Relaxed structures: Zn6SSe3Te2

Hydrostatic pressure was applied to Zn6SSe3Te2. The atoms and the lattice relaxed at each pressure.

Zn6SSe3Te2 (P3m1), at 1.5 GPa, relaxed in PBE (Quantum ESPRESSO):
{"group": "P3m1", "cell": {"a": 4.091, "c": 20.039}, "sites": [["S", "1b", "1/3", "2/3", 0.2164], ["Se", "1a", 0, 0, 0.3712], ["Se", "1a", 0, 0, 0.8772], ["Se", "1c", "2/3", "1/3", 0.5327], ["Te", "1b", "1/3", "2/3", 0.7034], ["Te", "1c", "2/3", "1/3", 0.0479], ["Zn", "1a", 0, 0, 0.2481], ["Zn", "1a", 0, 0, 0.7552], ["Zn", "1b", "1/3", "2/3", 0.1002], ["Zn", "1b", "1/3", "2/3", 0.5716], ["Zn", "1c", "2/3", "1/3", 0.4099], ["Zn", "1c", "2/3", "1/3", 0.9161]]}

Zn6SSe3Te2 (P3m1), at 3 GPa, relaxed in PBE (Quantum ESPRESSO):
{"group": "P3m1", "cell": {"a": 4.058, "c": 19.89}, "sites": [["S", "1b", "1/3", "2/3", 0.2168], ["Se", "1a", 0, 0, 0.3711], ["Se", "1a", 0, 0, 0.8774], ["Se", "1c", "2/3", "1/3", 0.5326], ["Te", "1b", "1/3", "2/3", 0.7031], ["Te", "1c", "2/3", "1/3", 0.0479], ["Zn", "1a", 0, 0, 0.2479], ["Zn", "1a", 0, 0, 0.7554], ["Zn", "1b", "1/3", "2/3", 0.1006], ["Zn", "1b", "1/3", "2/3", 0.5715], ["Zn", "1c", "2/3", "1/3", 0.4096], ["Zn", "1c", "2/3", "1/3", 0.9162]]}

Zn6SSe3Te2 (P3m1), at 4.5 GPa, relaxed in PBE (Quantum ESPRESSO):
{"group": "P3m1", "cell": {"a": 4.029, "c": 19.753}, "sites": [["S", "1b", "1/3", "2/3", 0.2172], ["Se", "1a", 0, 0, 0.3711], ["Se", "1a", 0, 0, 0.8775], ["Se", "1c", "2/3", "1/3", 0.5325], ["Te", "1b", "1/3", "2/3", 0.7029], ["Te", "1c", "2/3", "1/3", 0.0478], ["Zn", "1a", 0, 0, 0.2478], ["Zn", "1a", 0, 0, 0.7555], ["Zn", "1b", "1/3", "2/3", 0.1009], ["Zn", "1b", "1/3", "2/3", 0.5713], ["Zn", "1c", "2/3", "1/3", 0.4095], ["Zn", "1c", "2/3", "1/3", 0.9161]]}
